Relaxed structures: Sr2Au2PAs

One point defect at a time was put into Sr2Au2PAs: Au vacancy (next to 3 As); Li interstitial. The perfect cell has 24 atoms. Its lattice was held, and the atoms relaxed.

Sr2Au2PAs (P-6m2), relaxed in vdW-DF3-opt2 (Quantum ESPRESSO):
{"group": "P-6m2", "cell": {"a": 4.42, "c": 8.375}, "sites": [["As", "1b", 0, 0, 0.5], ["Au", "1a", 0, 0, 0], ["Au", "1d", "1/3", "2/3", 0.5], ["P", "1c", "1/3", "2/3", 0], ["Sr", "2i", "2/3", "1/3", 0.2457]]}

A neutral Au vacancy (next to 3 As) in Sr2Au2PAs (P-6m2), 24-atom cell, spin-polarized, relaxed in r2SCAN (our DFT code):
{"group": "P-6m2", "cell": {"a": 8.841, "c": 8.504}, "sites": [["As", "1d", "1/3", "2/3", 0.5], ["As", "3k", 0.3209, 0.1604, 0.5], ["Au", "1c", "1/3", "2/3", 0], ["Au", "3j", 0.3348, 0.1674, 0], ["Au", "3k", 0.5037, 0.0075, 0.5], ["P", "1a", 0, 0, 0], ["P", "3j", 0.0011, 0.5006, 0], ["Sr", "2i", "2/3", "1/3", 0.2525], ["Sr", "6n", 0.1641, 0.3282, 0.2522]]}

A neutral Au vacancy (next to 3 As) in Sr2Au2PAs (P-6m2), 24-atom cell, spin-polarized, relaxed in PBEsol (our DFT code):
{"group": "P-6m2", "cell": {"a": 8.762, "c": 8.399}, "sites": [["As", "1d", "1/3", "2/3", 0.5], ["As", "3k", 0.3469, 0.1735, 0.5], ["Au", "1c", "1/3", "2/3", 0], ["Au", "3j", 0.3322, 0.1661, 0], ["Au", "3k", 0.163, 0.326, 0.5], ["P", "1e", "2/3", "1/3", 0], ["P", "3j", 0.1672, 0.3345, 0], ["Sr", "2g", 0, 0, 0.2514], ["Sr", "6n", 0.5024, 0.0049, 0.251]]}

A neutral Li interstitial in Sr2Au2PAs (P-6m2), 24-atom cell, relaxed in r2SCAN (our DFT code):
25
Lattice="0 0 8.5037 8.8411 0 0 -4.4206 7.6566 0" pbc="T T T"
P 6.603 1.308 0.028
P -0.042 5.112 0.028
P 4.407 5.112 0.027
P 2.182 1.292 0.123
Au 2.183 6.396 0.084
Sr 4.411 0.005 2.09
Sr 8.795 0.005 2.09
Sr 6.603 3.844 2.085
Sr 2.183 3.866 2.09
Au 2.182 1.292 3.977
Au 6.603 1.327 4.214
Au -0.058 5.103 4.214
Au 4.424 5.103 4.214
As 2.183 6.396 4.193
As 0.002 2.551 4.385
As 4.363 2.551 4.386
As -2.238 6.431 4.386
Li 2.185 1.291 6.315
Sr 6.603 3.844 6.412
Sr 2.183 4.104 6.414
Sr 0.199 7.542 6.414
Sr 4.168 7.543 6.414
Au -0.007 2.556 8.446
Au 4.372 2.556 8.445
Au -2.238 6.42 8.445

A neutral Li interstitial in Sr2Au2PAs (P-6m2), 24-atom cell, relaxed in PBEsol (our DFT code):
25
Lattice="0 0 8.3988 8.7622 0 0 -4.3811 7.5883 0" pbc="T T T"
P 6.544 1.299 0.026
P -0.043 5.065 0.026
P 4.37 5.065 0.026
Au 2.163 6.339 0.074
P 2.163 1.281 0.22
Sr 6.544 3.81 2.04
Sr 4.373 0.005 2.058
Sr 8.716 0.005 2.058
Sr 2.163 3.832 2.058
Au 2.163 1.281 3.953
Au 6.544 1.315 4.141
Au -0.058 5.057 4.141
Au 4.384 5.057 4.141
As 2.163 6.339 4.119
As -0.001 2.53 4.349
As 4.327 2.53 4.349
As -2.218 6.37 4.349
Li 2.164 1.28 6.319
Sr 6.544 3.81 6.33
Sr 2.163 4.074 6.321
Sr 0.202 7.471 6.321
Sr 4.125 7.472 6.321
Au 0.004 2.527 8.315
Au 4.322 2.527 8.315
Au -2.218 6.376 8.315

A neutral Li interstitial in Sr2Au2PAs (P-6m2), 24-atom cell, relaxed in vdW-DF3-opt2 (Quantum ESPRESSO):
25
Lattice="0 0 8.3751 8.8409 0 0 -4.4204 7.6564 0" pbc="T T T"
P 6.603 1.311 0.027
P -0.044 5.11 0.027
P 4.41 5.11 0.027
Au 2.183 6.396 0.079
P 2.183 1.292 0.233
Sr 6.603 3.844 2.038
Sr 4.415 0.003 2.056
Sr 8.791 0.003 2.056
Sr 2.183 3.869 2.056
Au 2.183 1.292 3.923
Au 6.603 1.333 4.121
Au -0.063 5.1 4.121
Au 4.428 5.1 4.121
As 2.183 6.396 4.12
As 0.002 2.551 4.344
As 4.363 2.551 4.344
As -2.238 6.431 4.344
Li 2.183 1.292 6.298
Sr 6.603 3.844 6.31
Sr 2.183 4.112 6.299
Sr 0.205 7.538 6.299
Sr 4.161 7.538 6.299
Au 0.007 2.548 8.289
Au 4.359 2.548 8.289
Au -2.238 6.436 8.289
